Orthorhombic VCr5 from first principles

The starting structure is a calculated one from the Alexandria database (agm001195021).

How was it computed?
The geometry is from r2SCAN (our DFT code, 500 eV cutoff) under symmetry constraints. Single-point runs followed with the hybrid HSE06 (our DFT code). Values from PBEsol (our DFT code) and the machine-learned potential MACE-MPA-0 follow a separate relaxation.

Computing times, on virtual CPUs of a shared AMD EPYC server
Method | k-points | One run
r2SCAN (our DFT code) | 11×11×14 | 73 s on 1 CPU
r2SCAN (VASP) | 11×11×14 | not given
PBEsol (our DFT code) | 11×11×14 | 50 s on 1 CPU
r2SCAN+rVV10 (VASP) | 11×11×14 | not given
TM (VASP) | 11×11×14 | not given
HSE06 (our DFT code) | 10×10×13 | 40 s on 12 CPUs
MACE-MPA-0 | n/a | under 1 s on 1 CPU
PBEsol+DMFT (w2dynamics) | 12×10×10 | not given
One run is the wall time to compute the 6-atom cell from scratch, at fixed geometry with those k-points, plus any analysis of its bands, orbitals and charges, which differs between methods. DMFT's k-points and times are for primitive cells, which can have fewer atoms, and one run covers its bands and all the iterations of its loop.

The properties listed below are for a state with no moment on Cr. HSE06 tends to make a metal's bands too wide and its moments too large, so a GGA is often nearer to measurement. The density of states is a broadened average over interpolated bands, and can be 20% or more from the value at the Fermi level itself. A review of the runs doubts the formation energy from r2SCAN (our DFT code), r2SCAN+rVV10 (VASP) and HSE06 (our DFT code), as the reference from which the result counts may be unsound.

Where are the atoms?
The crystal is orthorhombic (Cmmm). Its primitive cell in extended XYZ format, in Å:
6
Lattice="2.0162 -6.0464 0 2.0162 6.0464 0 0 0 2.8508" pbc="T T T"
V 0 0 0
Cr 2.016 0 1.425
Cr 2.016 -2.024 0
Cr 2.016 2.024 0
Cr 2.016 -4 1.425
Cr 2.016 4 1.425

What does the calculation predict?
Formation energy (eV/atom): r2SCAN gives 0.168, PBEsol gives −0.049, MACE-MPA-0 gives −0.027
Volume per atom (Å³): r2SCAN gives 11.58, PBEsol gives 11.39, MACE-MPA-0 gives 12.04
Bulk modulus (GPa): PBEsol gives 268, MACE-MPA-0 gives 236
Density of states at E_F (states/eV per atom): r2SCAN gives 0.52, HSE06 gives 0.41, PBEsol gives 0.56
Shear modulus (GPa): PBEsol gives 123, MACE-MPA-0 gives 118
Debye temperature from elasticity (K): PBEsol gives 595, MACE-MPA-0 gives 588

It has no band gap in r2SCAN, and the states at the Fermi level are mainly Cr d. It has none in HSE06 either. Dynamical mean-field theory (PBEsol+DMFT in w2dynamics; U = 4.5 eV and J = 0.7 eV on Cr d; U = 4.9 eV and J = 0.64 eV on V d) describes the paramagnet at 600 K. Such results depend on U and J. The paramagnet is a Fermi liquid. It has a mass enhancement of 1.2 and no large unscreened d moment.

What is known of its stability?
At 0 K, PBEsol finds no imaginary vibration at the zone centre. In r2SCAN it is unstable against its elements.